Relaxed structures: Mg2ZnO3

One point defect at a time was put into strained Mg2ZnO3: O vacancy (next to 3 Mg and 3 Zn); O vacancy (next to 6 Mg); Zn-on-Mg antisite. The perfect cell has 24 atoms. Its lattice was held, and the atoms relaxed.

Mg2ZnO3 (C2/m), under -1% of biaxial strain in the (11-20) plane ({110} on the underlying cubic axes), relaxed in PBEsol (VASP):
{"group": "C2/m", "cell": {"a": 5.138, "b": 3.015, "c": 7.235, "beta": 90.0}, "sites": [["Mg", "4i", 0.1668, 0.5, 0.3339], ["O", "2c", 0, 0, 0.5], ["O", "4i", 0.1672, 0.5, 0.828], ["Zn", "2a", 0, 0, 0]]}

A neutral O vacancy (next to 3 Mg and 3 Zn) in Mg2ZnO3 (C2/m), under -1% of biaxial strain in the (11-20) plane ({110} on the underlying cubic axes), 24-atom cell, relaxed in PBEsol (VASP):
23
Lattice="0 5.1383 3.0149 0 5.1383 -3.0149 -7.2349 0 -3.0149" pbc="T T T"
Mg -4.852 4.276 -4.522
O -5.984 6.015 -4.522
Mg -4.796 6.879 -3.051
Mg -4.796 1.74 -2.979
O -5.999 3.428 -2.998
Mg -2.388 3.44 -2.997
O -3.657 5.143 -3
O -5.999 8.567 -3.032
Zn -7.183 5.194 -2.924
Mg -2.419 0.856 -1.507
O -3.607 2.576 -1.507
Mg -4.806 4.247 -1.507
O -1.196 4.283 -1.507
Mg -2.408 5.982 -1.507
Zn -7.158 7.548 -1.507
O -3.668 7.694 -1.507
Zn -0.033 7.703 -1.507
Zn -7.183 5.194 -0.091
O -1.293 1.716 0.017
Mg -2.388 3.44 -0.018
O -3.657 5.143 -0.015
O -1.293 6.854 -0.017
O -1.301 4.267 1.507

A neutral O vacancy (next to 6 Mg) in Mg2ZnO3 (C2/m), under -1% of biaxial strain in the (11-20) plane ({110} on the underlying cubic axes), 24-atom cell, relaxed in PBEsol (VASP):
{"group": "C2/m", "cell": {"a": 10.277, "b": 6.03, "c": 8.874, "beta": 125.38}, "sites": [["Mg", "4i", 0.0834, 0, 0.3331], ["Mg", "4i", 0.0839, 0.5, 0.3345], ["Mg", "8j", 0.1676, 0.2517, 0.6674], ["O", "2d", 0, 0.5, 0.5], ["O", "4f", 0.25, 0.25, 0.5], ["O", "4i", 0.1692, 0, 0.1716], ["O", "4i", 0.1696, 0.5, 0.1724], ["O", "8j", 0.0807, 0.2505, 0.8287], ["Zn", "4g", 0, 0.2506, 0], ["Zn", "4i", 0.2496, 0, 0.9988]]}

A neutral Zn-on-Mg antisite in Mg2ZnO3 (C2/m), under -1% of biaxial strain in the (11-20) plane ({110} on the underlying cubic axes), 24-atom cell, relaxed in PBEsol (VASP):
24
Lattice="0 5.1383 3.0149 0 5.1383 -3.0149 -7.2349 0 -3.0149" pbc="T T T"
O -5.989 5.998 -4.522
O -6.007 3.42 -3.032
Mg -2.42 3.427 -3.016
Zn -7.232 5.137 -3.015
O -3.6 5.15 -3.036
Mg -4.822 6.85 -3.015
O -6.007 8.559 -2.998
O -3.601 2.549 -1.507
Zn -7.231 2.572 -1.507
Zn -0.024 2.572 -1.507
Zn -4.797 4.281 -1.507
O -1.254 4.282 -1.507
O -6.006 6.009 -1.507
Mg -2.42 5.995 -1.507
O -3.621 7.707 -1.507
Mg -4.821 9.42 -1.507
O -1.245 1.711 0.003
Mg -2.42 3.427 0.001
Zn -7.232 5.137 0
O -3.6 5.15 0.022
Mg -4.822 6.85 0
O -1.245 6.849 -0.003
O -1.24 4.276 1.507
Mg -2.397 5.994 1.507
